Relaxed structures: CdHgZn5Te7

One point defect at a time was put into CdHgZn5Te7: Zn vacancy (site 1 of 5); Hg-on-Zn antisite (site 1 of 5). The perfect cell has 42 atoms. Its lattice was held, and the atoms relaxed.

CdHgZn5Te7 (R3m), relaxed in PBEsol:
{"group": "R3m", "cell": {"a": 4.371, "c": 75.315}, "sites": [["Cd", "3a", 0, 0, 0.9284], ["Hg", "3a", 0, 0, 0.7845], ["Te", "3a", 0, 0, 0.035], ["Te", "3a", 0, 0, 0.1787], ["Te", "3a", 0, 0, 0.3223], ["Te", "3a", 0, 0, 0.4663], ["Te", "3a", 0, 0, 0.6099], ["Te", "3a", 0, 0, 0.7476], ["Te", "3a", 0, 0, 0.8913], ["Zn", "3a", 0, 0, 0.0699], ["Zn", "3a", 0, 0, 0.2136], ["Zn", "3a", 0, 0, 0.3572], ["Zn", "3a", 0, 0, 0.501], ["Zn", "3a", 0, 0, 0.6447]]}

A neutral Zn vacancy (site 1 of 5) in CdHgZn5Te7 (R3m), 42-atom cell, relaxed in r2SCAN:
41
Lattice="-6.609 -3.8157 0 6.609 -3.8157 0 2.203 1.2719 25.3383" pbc="T T T"
Te 0.001 -2.543 0.685
Te -4.405 -2.543 0.797
Te 4.407 -2.544 0.797
Zn 0.001 -5.036 1.566
Zn -2.158 -1.297 1.566
Zn 2.16 -1.297 1.566
Te 0 -5.085 4.256
Te -2.201 -1.273 4.256
Te 2.201 -1.273 4.257
Cd -2.201 -3.814 5.386
Cd 2.201 -3.815 5.386
Cd 0 -0.003 5.386
Te -2.204 -3.816 8.236
Te 2.204 -3.817 8.236
Te 6.609 -3.814 8.236
Zn -4.406 -2.545 9.087
Zn 0 -2.544 9.085
Zn 4.405 -2.543 9.087
Te -4.406 -2.545 11.756
Te 0.001 -2.543 11.754
Te 4.405 -2.543 11.756
Zn 0 -5.087 12.606
Zn -2.203 -1.272 12.606
Zn 2.203 -1.272 12.611
Te -0.001 -5.088 15.256
Te -2.204 -1.273 15.256
Te 2.202 -1.272 15.263
Hg -2.201 -3.815 16.478
Hg 2.201 -3.819 16.477
Hg 6.605 -3.816 16.477
Te -2.207 -3.818 19.257
Te 2.204 -3.81 19.256
Te 0.006 -0.003 19.256
Zn 2.204 -6.349 20.164
Zn -0.007 -2.548 20.163
Zn 4.415 -2.548 20.164
Te -4.407 -2.608 22.764
Te 0.056 -2.512 22.764
Te 4.35 -2.513 22.764
Zn -0.001 -5.088 23.427
Zn -2.204 -1.273 23.427

A neutral Zn vacancy (site 1 of 5) in CdHgZn5Te7 (R3m), 42-atom cell, relaxed in PBEsol:
41
Lattice="-6.5559 -3.785 0 6.5559 -3.785 0 2.1853 1.2617 25.1049" pbc="T T T"
Te 0.001 -2.523 0.59
Te -4.369 -2.523 0.786
Te 4.372 -2.523 0.786
Zn 0.001 -4.98 1.531
Zn -2.127 -1.294 1.531
Zn 2.13 -1.294 1.531
Te 0 -5.039 4.198
Te -2.178 -1.266 4.198
Te 2.178 -1.266 4.199
Cd -2.187 -3.786 5.324
Cd 2.187 -3.787 5.325
Cd 6.555 -3.783 5.325
Te -2.187 -3.786 8.147
Te 2.187 -3.787 8.147
Te 6.555 -3.783 8.147
Zn -4.371 -2.524 8.997
Zn 0 -2.523 8.991
Zn 4.369 -2.523 8.997
Te -4.371 -2.525 11.65
Te 0.001 -2.523 11.645
Te 4.369 -2.523 11.65
Zn 0 -5.046 12.496
Zn -2.185 -1.262 12.496
Zn 2.184 -1.262 12.504
Te -0.001 -5.047 15.13
Te -2.187 -1.262 15.13
Te 2.184 -1.262 15.14
Hg -2.183 -3.784 16.338
Hg 2.183 -3.79 16.338
Hg 6.551 -3.784 16.338
Te -2.188 -3.786 19.1
Te 2.186 -3.781 19.1
Te 0.004 -0.001 19.1
Zn 2.186 -6.301 19.999
Zn -0.005 -2.526 19.999
Zn 4.377 -2.526 19.999
Te -4.371 -2.627 22.59
Te 0.092 -2.47 22.59
Te 4.281 -2.472 22.59
Zn 0 -5.046 23.198
Zn -2.185 -1.262 23.198

A neutral Hg-on-Zn antisite (site 1 of 5) in CdHgZn5Te7 (R3m), 42-atom cell, relaxed in r2SCAN:
42
Lattice="-6.609 -3.8157 0 6.609 -3.8157 0 2.203 1.2719 25.3383" pbc="T T T"
Te -4.406 -2.544 0.843
Te 4.406 -2.544 0.843
Te 0 -2.544 0.995
Zn 0 -5.112 1.715
Zn 4.385 -5.076 1.715
Zn 2.224 -1.26 1.715
Te 0 -5.103 4.352
Te 4.393 -5.08 4.352
Te 2.217 -1.264 4.351
Cd -2.192 -3.809 5.472
Cd 2.192 -3.809 5.471
Cd 0 -0.013 5.471
Te -2.202 -3.815 8.283
Te 2.2 -3.814 8.283
Te 0 -0.003 8.283
Zn 2.203 -6.358 9.115
Zn -0.002 -2.545 9.123
Zn 4.407 -2.545 9.115
Te 2.203 -6.357 11.757
Te -0.002 -2.545 11.763
Te 4.408 -2.545 11.757
Zn 0 -5.089 12.59
Zn 4.405 -5.087 12.59
Zn 2.204 -1.271 12.575
Te 0 -5.088 15.222
Te -2.204 -1.272 15.222
Te 2.204 -1.272 15.204
Hg -2.209 -3.819 16.357
Hg 2.202 -3.808 16.357
Hg 0.006 -0.005 16.357
Te -2.217 -3.824 19.157
Te 2.203 -3.799 19.158
Te 0.014 -0.008 19.158
Zn 2.203 -6.339 19.977
Zn -0.017 -2.554 19.978
Zn 4.424 -2.554 19.977
Te 2.203 -6.228 22.617
Te -0.114 -2.61 22.617
Te 4.52 -2.61 22.617
Zn 0 -5.088 23.534
Zn -2.203 -1.272 23.534
Hg 2.203 -1.272 23.526

A neutral Hg-on-Zn antisite (site 1 of 5) in CdHgZn5Te7 (R3m), 42-atom cell, relaxed in PBEsol:
42
Lattice="-6.5559 -3.785 0 6.5559 -3.785 0 2.1853 1.2617 25.1049" pbc="T T T"
Te -4.371 -2.523 0.839
Te 4.371 -2.524 0.839
Te 0 -2.523 0.991
Zn 0 -5.072 1.701
Zn 4.349 -5.034 1.701
Zn 2.207 -1.249 1.701
Te 0 -5.062 4.318
Te 4.358 -5.039 4.318
Te 2.199 -1.254 4.317
Cd -2.174 -3.778 5.423
Cd 2.174 -3.778 5.423
Cd 0 -0.013 5.423
Te -2.184 -3.784 8.206
Te 2.182 -3.783 8.206
Te 0 -0.004 8.206
Zn 2.185 -6.307 9.025
Zn -0.002 -2.525 9.034
Zn 4.371 -2.525 9.025
Te 2.185 -6.306 11.649
Te 4.373 -2.524 11.649
Te -0.002 -2.525 11.655
Zn 0 -5.048 12.472
Zn 4.369 -5.046 12.472
Zn 2.186 -1.261 12.455
Te 0 -5.047 15.084
Te 4.37 -5.046 15.084
Te 2.186 -1.261 15.065
Hg -2.191 -3.788 16.204
Hg 2.185 -3.777 16.204
Hg 0.007 -0.005 16.204
Te -2.198 -3.793 18.979
Te 2.186 -3.769 18.98
Te 0.014 -0.008 18.98
Zn 2.186 -6.29 19.789
Zn -0.016 -2.532 19.79
Zn 4.387 -2.532 19.789
Te 2.186 -6.181 22.41
Te -0.11 -2.587 22.41
Te 4.481 -2.587 22.41
Zn 0 -5.047 23.318
Zn -2.185 -1.261 23.318
Hg 2.185 -1.262 23.312
